Relaxed structures: CaCoC2O6

One point defect at a time was put into CaCoC2O6: C vacancy; Co vacancy; Ca-on-Co antisite. The perfect cell has 40 atoms. Its lattice was held, and the atoms relaxed.

CaCoC2O6 (R-3), spin-polarized, relaxed in r2SCAN:
{"group": "R-3", "cell": {"a": 4.821, "c": 15.902}, "sites": [["C", "6c", 0, 0, 0.242], ["Ca", "3a", 0, 0, 0], ["Co", "3b", 0, 0, 0.5], ["O", "18f", 0.0254, 0.7468, 0.2432]]}

CaCoC2O6 (R-3), spin-polarized, relaxed in PBEsol:
{"group": "R-3", "cell": {"a": 4.802, "c": 15.786}, "sites": [["C", "6c", 0, 0, 0.2415], ["Ca", "3a", 0, 0, 0], ["Co", "3b", 0, 0, 0.5], ["O", "18f", 0.0252, 0.2804, 0.2427]]}

CaCoC2O6 (R-3), spin-polarized, relaxed in r2SCAN+rVV10:
{"group": "R-3", "cell": {"a": 4.811, "c": 15.759}, "sites": [["C", "6c", 0, 0, 0.2421], ["Ca", "3a", 0, 0, 0], ["Co", "3b", 0, 0, 0.5], ["O", "18f", 0.0254, 0.7463, 0.2433]]}

A neutral C vacancy in CaCoC2O6 (R-3), 40-atom cell, spin-polarized, relaxed in r2SCAN:
{"group": "R3", "cell": {"a": 9.642, "c": 15.902}, "sites": [["C", "3a", 0, 0, 0.2399], ["C", "9b", 0.001, 0.5032, 0.2412], ["C", "9b", 0.1622, 0.8289, 0.0928], ["Ca", "3a", 0, 0, 0.9952], ["Ca", "9b", 0.181, 0.3648, 0.3389], ["Co", "3a", 0, 0, 0.492], ["Co", "9b", 0.0022, 0.5007, 0.4955], ["O", "9b", 0.0039, 0.3737, 0.7596], ["O", "9b", 0.0287, 0.8286, 0.0929], ["O", "9b", 0.0407, 0.6891, 0.5784], ["O", "9b", 0.0465, 0.1899, 0.5734], ["O", "9b", 0.0591, 0.8703, 0.7572], ["O", "9b", 0.1412, 0.0156, 0.2411], ["O", "9b", 0.148, 0.4539, 0.577], ["O", "9b", 0.1667, 0.6979, 0.0902]]}

A neutral C vacancy in CaCoC2O6 (R-3), 40-atom cell, spin-polarized, relaxed in PBEsol:
{"group": "R3", "cell": {"a": 9.604, "c": 15.786}, "sites": [["C", "3a", 0, 0, 0.2401], ["C", "9b", 0.0014, 0.5019, 0.2408], ["C", "9b", 0.1642, 0.8308, 0.0932], ["Ca", "3a", 0, 0, 0.9955], ["Ca", "9b", 0.179, 0.3588, 0.3377], ["Co", "3a", 0, 0, 0.4938], ["Co", "9b", 0.0029, 0.5023, 0.4954], ["O", "9b", 0.0046, 0.3711, 0.7594], ["O", "9b", 0.0294, 0.8296, 0.0933], ["O", "9b", 0.0402, 0.6906, 0.5779], ["O", "9b", 0.0426, 0.1892, 0.5729], ["O", "9b", 0.0525, 0.8646, 0.7573], ["O", "9b", 0.1432, 0.0181, 0.2417], ["O", "9b", 0.148, 0.4555, 0.5768], ["O", "9b", 0.1697, 0.6993, 0.0909]]}

A neutral C vacancy in CaCoC2O6 (R-3), 40-atom cell, spin-polarized, relaxed in r2SCAN+rVV10:
{"group": "R3", "cell": {"a": 9.621, "c": 15.759}, "sites": [["C", "3a", 0, 0, 0.2408], ["C", "9b", 0.0001, 0.506, 0.7592], ["C", "9b", 0.0013, 0.5044, 0.2412], ["Ca", "3a", 0, 0, 0.9952], ["Ca", "9b", 0.1814, 0.3679, 0.3393], ["Co", "3a", 0, 0, 0.4904], ["Co", "9b", 0.0019, 0.4993, 0.4958], ["O", "9b", 0.0034, 0.3748, 0.7597], ["O", "9b", 0.0272, 0.8278, 0.0929], ["O", "9b", 0.0398, 0.6877, 0.5787], ["O", "9b", 0.0475, 0.1892, 0.5729], ["O", "9b", 0.0623, 0.8741, 0.7566], ["O", "9b", 0.141, 0.0143, 0.2419], ["O", "9b", 0.148, 0.4534, 0.5774], ["O", "9b", 0.1645, 0.6959, 0.0896]]}

A neutral Co vacancy in CaCoC2O6 (R-3), 40-atom cell, spin-polarized, relaxed in r2SCAN:
39
Lattice="0 -5.5668 -5.3006 -4.821 2.7834 -5.3006 4.821 2.7834 -5.3006" pbc="T T T"
Co 2.403 -1.39 -13.245
O 0.567 1.225 -12.098
O 0.855 -0.996 -12.037
C 0.039 0.027 -11.998
O -1.168 -0.139 -11.778
Ca -0.008 -2.781 -10.595
Ca 4.813 -2.781 -10.595
Ca 2.403 1.394 -10.595
O 1.919 -2.452 -9.395
O -0.701 3.699 -9.421
C 2.402 -1.329 -9.19
O 3.702 -1.165 -9.157
C 0.043 2.734 -9.197
O -2.97 -2.54 -9.101
C -2.411 -1.382 -9.089
O -1.126 -1.294 -9.106
O -3.13 -0.319 -9.1
O 1.652 -0.256 -9.089
O -0.465 1.518 -9.145
O 1.338 2.842 -9.095
Co -0.008 0.002 -7.945
Co 4.813 0.002 -7.945
O -1.353 -2.838 -6.794
O -1.667 0.26 -6.801
O 3.114 0.323 -6.79
O 1.11 1.298 -6.783
C 2.396 1.386 -6.801
O 2.955 2.544 -6.788
C -0.058 -2.73 -6.692
O 0.45 -1.513 -6.745
O -3.717 1.169 -6.732
C -2.418 1.333 -6.699
O 0.685 -3.695 -6.468
O -1.935 2.456 -6.494
Ca 2.403 -1.39 -5.294
O 1.153 0.143 -4.112
C -0.054 -0.023 -3.892
O -0.87 1 -3.852
O -0.583 -1.221 -3.791

A neutral Co vacancy in CaCoC2O6 (R-3), 40-atom cell, spin-polarized, relaxed in PBEsol (doubtful):
39
Lattice="0 -5.5447 -5.262 -4.8018 2.7723 -5.262 4.8018 2.7723 -5.262" pbc="T T T"
Co 2.393 -1.384 -13.149
O 0.585 1.211 -12.026
O 0.861 -1.014 -11.944
C 0.048 0.019 -11.897
O -1.159 -0.151 -11.652
Ca -0.008 -2.77 -10.518
Ca 4.794 -2.77 -10.518
Ca 2.393 1.388 -10.518
O -0.7 3.619 -9.447
O 1.819 -2.44 -9.207
O -2.878 -2.495 -9.108
C 2.317 -1.31 -9.073
O 3.616 -1.129 -9.133
C 0.039 2.67 -9.115
C -2.348 -1.326 -8.995
O -1.045 -1.232 -8.962
O -3.079 -0.273 -8.991
O 1.58 -0.21 -8.969
O -0.502 1.468 -9.012
O 1.332 2.799 -8.978
Co -0.008 0.002 -7.887
Co 4.794 0.002 -7.887
O -1.348 -2.795 -6.795
O 0.487 -1.464 -6.761
O -1.596 0.215 -6.804
O 3.064 0.277 -6.782
O 1.03 1.236 -6.812
C 2.333 1.33 -6.779
C -0.054 -2.666 -6.658
C -2.332 1.314 -6.7
O 2.862 2.499 -6.666
O -3.632 1.133 -6.641
O -1.835 2.444 -6.566
O 0.684 -3.615 -6.327
Ca 2.393 -1.384 -5.256
O 1.144 0.155 -4.122
C -0.064 -0.015 -3.877
O -0.876 1.018 -3.83
O -0.6 -1.207 -3.747

A neutral Co vacancy in CaCoC2O6 (R-3), 40-atom cell, spin-polarized, relaxed in r2SCAN+rVV10:
39
Lattice="0 -5.5549 -5.253 -4.8107 2.7775 -5.253 4.8107 2.7775 -5.253" pbc="T T T"
Co 2.398 -1.387 -13.126
O 0.563 1.223 -11.988
O 0.853 -0.996 -11.92
C 0.033 0.025 -11.894
O -1.177 -0.142 -11.694
Ca -0.008 -2.775 -10.5
Ca 4.803 -2.775 -10.5
Ca 2.398 1.391 -10.5
O 1.914 -2.459 -9.291
O -0.708 3.702 -9.314
C 2.396 -1.333 -9.104
O 3.696 -1.163 -9.082
O -0.465 1.515 -9.072
C 0.038 2.734 -9.11
O -2.965 -2.537 -9.025
C -2.406 -1.379 -9.013
O -1.121 -1.291 -9.03
O -3.124 -0.316 -9.023
O 1.646 -0.259 -9.009
O 1.334 2.841 -9.014
Co -0.008 0.002 -7.873
Co 4.803 0.002 -7.873
O -1.35 -2.837 -6.733
O 0.45 -1.511 -6.675
O -1.661 0.263 -6.737
O 3.109 0.321 -6.724
O -3.711 1.167 -6.664
O 1.105 1.295 -6.716
C 2.391 1.384 -6.734
O 2.949 2.541 -6.722
C -0.053 -2.73 -6.637
C -2.412 1.338 -6.643
O -1.93 2.463 -6.456
O 0.692 -3.697 -6.432
Ca 2.398 -1.387 -5.247
O 1.162 0.146 -4.053
C -0.048 -0.02 -3.853
O -0.579 -1.219 -3.759
O -0.869 1 -3.827

A neutral Ca-on-Co antisite in CaCoC2O6 (R-3), 40-atom cell, spin-polarized, relaxed in r2SCAN:
{"group": "R-3", "cell": {"a": 9.642, "c": 15.902}, "sites": [["C", "6c", 0, 0, 0.2407], ["C", "18f", 0.0088, 0.5038, 0.7546], ["Ca", "3a", 0, 0, 0], ["Ca", "3b", 0, 0, 0.5], ["Ca", "9e", 0, 0.5, 0], ["Co", "9d", 0, 0.5, 0.5], ["O", "18f", 0.0098, 0.8718, 0.7581], ["O", "18f", 0.0172, 0.3746, 0.756], ["O", "18f", 0.025, 0.8271, 0.0915], ["O", "18f", 0.046, 0.2046, 0.5863]]}

A neutral Ca-on-Co antisite in CaCoC2O6 (R-3), 40-atom cell, spin-polarized, relaxed in PBEsol:
{"group": "R-3", "cell": {"a": 9.604, "c": 15.786}, "sites": [["C", "6c", 0, 0, 0.2403], ["C", "18f", 0.0094, 0.5041, 0.7548], ["Ca", "3a", 0, 0, 0], ["Ca", "3b", 0, 0, 0.5], ["Ca", "9e", 0, 0.5, 0], ["Co", "9d", 0, 0.5, 0.5], ["O", "18f", 0.01, 0.8709, 0.7584], ["O", "18f", 0.0176, 0.3738, 0.7562], ["O", "18f", 0.0238, 0.8274, 0.092], ["O", "18f", 0.0456, 0.2042, 0.5864]]}

A neutral Ca-on-Co antisite in CaCoC2O6 (R-3), 40-atom cell, spin-polarized, relaxed in r2SCAN+rVV10:
{"group": "R-3", "cell": {"a": 9.621, "c": 15.759}, "sites": [["C", "6c", 0, 0, 0.2408], ["C", "18f", 0.009, 0.5038, 0.7544], ["Ca", "3a", 0, 0, 0], ["Ca", "3b", 0, 0, 0.5], ["Ca", "9e", 0, 0.5, 0], ["Co", "9d", 0, 0.5, 0.5], ["O", "18f", 0.0098, 0.8715, 0.758], ["O", "18f", 0.0175, 0.3744, 0.7557], ["O", "18f", 0.0247, 0.8271, 0.0915], ["O", "18f", 0.046, 0.2045, 0.5864]]}
